Relaxed structures: Na2CdSnCl6

One point defect at a time was put into Na2CdSnCl6: Na vacancy (site 2 of 2); Cl interstitial. The perfect cell has 40 atoms. Its lattice was held, and the atoms relaxed.

Na2CdSnCl6 (R3), relaxed in PBEsol:
{"group": "R3", "cell": {"a": 6.944, "c": 18.603}, "sites": [["Cd", "3a", 0, 0, 0.3035], ["Cl", "9b", 0.0054, 0.3655, 0.5676], ["Cl", "9b", 0.0071, 0.7092, 0.396], ["Na", "3a", 0, 0, 0.0007], ["Na", "3a", 0, 0, 0.5044], ["Sn", "3a", 0, 0, 0.8013]]}

Na2CdSnCl6 (R3), relaxed in r2SCAN+rVV10:
{"group": "R3", "cell": {"a": 6.903, "c": 18.645}, "sites": [["Cd", "3a", 0, 0, 0.6962], ["Cl", "9b", 0.0033, 0.7043, 0.6029], ["Cl", "9b", 0.0241, 0.3388, 0.7649], ["Na", "3a", 0, 0, 0.0026], ["Na", "3a", 0, 0, 0.4974], ["Sn", "3a", 0, 0, 0.1997]]}

A neutral Na vacancy (site 2 of 2) in Na2CdSnCl6 (R3), 40-atom cell, relaxed in r2SCAN:
{"group": "R3", "cell": {"a": 13.911, "c": 18.796}, "sites": [["Cd", "3a", 0, 0, 0.6943], ["Cd", "9b", 0.0019, 0.5039, 0.6958], ["Cl", "9b", 0.0045, 0.6544, 0.601], ["Cl", "9b", 0.0057, 0.8172, 0.432], ["Cl", "9b", 0.0067, 0.8448, 0.0963], ["Cl", "9b", 0.0127, 0.1592, 0.6099], ["Cl", "9b", 0.0138, 0.1894, 0.9377], ["Cl", "9b", 0.0178, 0.3503, 0.102], ["Cl", "9b", 0.1704, 0.1489, 0.7676], ["Cl", "9b", 0.172, 0.482, 0.9374], ["Na", "3a", 0, 0, 0.9965], ["Na", "9b", 0.001, 0.4981, 0.9999], ["Na", "9b", 0.0047, 0.5017, 0.4958], ["Sn", "3a", 0, 0, 0.198], ["Sn", "9b", 0.011, 0.5067, 0.1957]]}

A neutral Na vacancy (site 2 of 2) in Na2CdSnCl6 (R3), 40-atom cell, relaxed in PBEsol:
{"group": "R3", "cell": {"a": 13.888, "c": 18.603}, "sites": [["Cd", "3a", 0, 0, 0.6951], ["Cd", "9b", 0.0014, 0.5031, 0.6957], ["Cl", "9b", 0.0055, 0.814, 0.4314], ["Cl", "9b", 0.0084, 0.6543, 0.6014], ["Cl", "9b", 0.0097, 0.8484, 0.0966], ["Cl", "9b", 0.0125, 0.1912, 0.9379], ["Cl", "9b", 0.017, 0.1607, 0.6129], ["Cl", "9b", 0.0198, 0.3522, 0.1023], ["Cl", "9b", 0.1704, 0.1453, 0.7697], ["Cl", "9b", 0.1732, 0.4812, 0.9368], ["Na", "3a", 0, 0, 0.9942], ["Na", "9b", 0.0009, 0.4986, 0.9976], ["Na", "9b", 0.0043, 0.5018, 0.4938], ["Sn", "3a", 0, 0, 0.1971], ["Sn", "9b", 0.0093, 0.5053, 0.1956]]}

A neutral Na vacancy (site 2 of 2) in Na2CdSnCl6 (R3), 40-atom cell, relaxed in r2SCAN+rVV10:
{"group": "R3", "cell": {"a": 13.806, "c": 18.645}, "sites": [["Cd", "3a", 0, 0, 0.6938], ["Cd", "9b", 0.0007, 0.5038, 0.6961], ["Cl", "9b", 0.002, 0.6534, 0.601], ["Cl", "9b", 0.005, 0.8428, 0.0959], ["Cl", "9b", 0.0053, 0.8218, 0.4324], ["Cl", "9b", 0.0087, 0.1572, 0.6083], ["Cl", "9b", 0.0135, 0.1885, 0.9378], ["Cl", "9b", 0.0163, 0.349, 0.1021], ["Cl", "9b", 0.1703, 0.482, 0.9369], ["Cl", "9b", 0.1707, 0.1505, 0.7671], ["Na", "3a", 0, 0, 0.997], ["Na", "9b", 0.0018, 0.4987, 0.001], ["Na", "9b", 0.005, 0.502, 0.4965], ["Sn", "3a", 0, 0, 0.1978], ["Sn", "9b", 0.0117, 0.5068, 0.196]]}

A neutral Cl interstitial in Na2CdSnCl6 (R3), 40-atom cell, relaxed in r2SCAN:
{"group": "R3", "cell": {"a": 13.911, "c": 18.796}, "sites": [["Cd", "3a", 0, 0, 0.194], ["Cd", "9b", 0.0038, 0.4986, 0.1938], ["Cl", "3a", 0, 0, 0.8556], ["Cl", "9b", 0, 0.7978, 0.9431], ["Cl", "9b", 0.0059, 0.6504, 0.1029], ["Cl", "9b", 0.0093, 0.321, 0.9306], ["Cl", "9b", 0.0113, 0.1734, 0.4354], ["Cl", "9b", 0.0115, 0.1547, 0.1047], ["Cl", "9b", 0.0179, 0.8489, 0.5984], ["Cl", "9b", 0.1458, 0.4568, 0.4259], ["Cl", "9b", 0.1685, 0.1502, 0.2659], ["Na", "3a", 0, 0, 0.514], ["Na", "3a", 0, 0, 0.9964], ["Na", "9b", 0.0023, 0.5024, 0.4993], ["Na", "9b", 0.165, 0.8301, 0.3211], ["Sn", "3a", 0, 0, 0.7245], ["Sn", "9b", 0.1682, 0.8285, 0.0322]]}

A neutral Cl interstitial in Na2CdSnCl6 (R3), 40-atom cell, relaxed in PBEsol:
{"group": "R3", "cell": {"a": 13.888, "c": 18.603}, "sites": [["Cd", "3a", 0, 0, 0.1945], ["Cd", "9b", 0.0028, 0.4978, 0.194], ["Cl", "3a", 0, 0, 0.8558], ["Cl", "9b", 0.0097, 0.1755, 0.4367], ["Cl", "9b", 0.0098, 0.3199, 0.9309], ["Cl", "9b", 0.0108, 0.6519, 0.1041], ["Cl", "9b", 0.0136, 0.1552, 0.1057], ["Cl", "9b", 0.024, 0.8545, 0.6016], ["Cl", "9b", 0.13, 0.6671, 0.6088], ["Cl", "9b", 0.1486, 0.4563, 0.4255], ["Cl", "9b", 0.1687, 0.1479, 0.2664], ["Na", "3a", 0, 0, 0.513], ["Na", "3a", 0, 0, 0.9969], ["Na", "9b", 0.0042, 0.5041, 0.497], ["Na", "9b", 0.1635, 0.8279, 0.3187], ["Sn", "3a", 0, 0, 0.7219], ["Sn", "9b", 0.1691, 0.8299, 0.0316]]}

A neutral Cl interstitial in Na2CdSnCl6 (R3), 40-atom cell, relaxed in r2SCAN+rVV10:
{"group": "R3", "cell": {"a": 13.806, "c": 18.645}, "sites": [["Cd", "3a", 0, 0, 0.194], ["Cd", "9b", 0.0023, 0.4977, 0.1934], ["Cl", "3a", 0, 0, 0.8545], ["Cl", "9b", 0.0036, 0.6493, 0.1029], ["Cl", "9b", 0.0085, 0.154, 0.1046], ["Cl", "9b", 0.0097, 0.3222, 0.9305], ["Cl", "9b", 0.0136, 0.1724, 0.4345], ["Cl", "9b", 0.0167, 0.8474, 0.5985], ["Cl", "9b", 0.1331, 0.6675, 0.6112], ["Cl", "9b", 0.1432, 0.4568, 0.4247], ["Cl", "9b", 0.1692, 0.1513, 0.2659], ["Na", "3a", 0, 0, 0.5146], ["Na", "3a", 0, 0, 0.9962], ["Na", "9b", 0.0037, 0.5039, 0.5003], ["Na", "9b", 0.1643, 0.8306, 0.3217], ["Sn", "3a", 0, 0, 0.7219], ["Sn", "9b", 0.169, 0.8294, 0.0331]]}
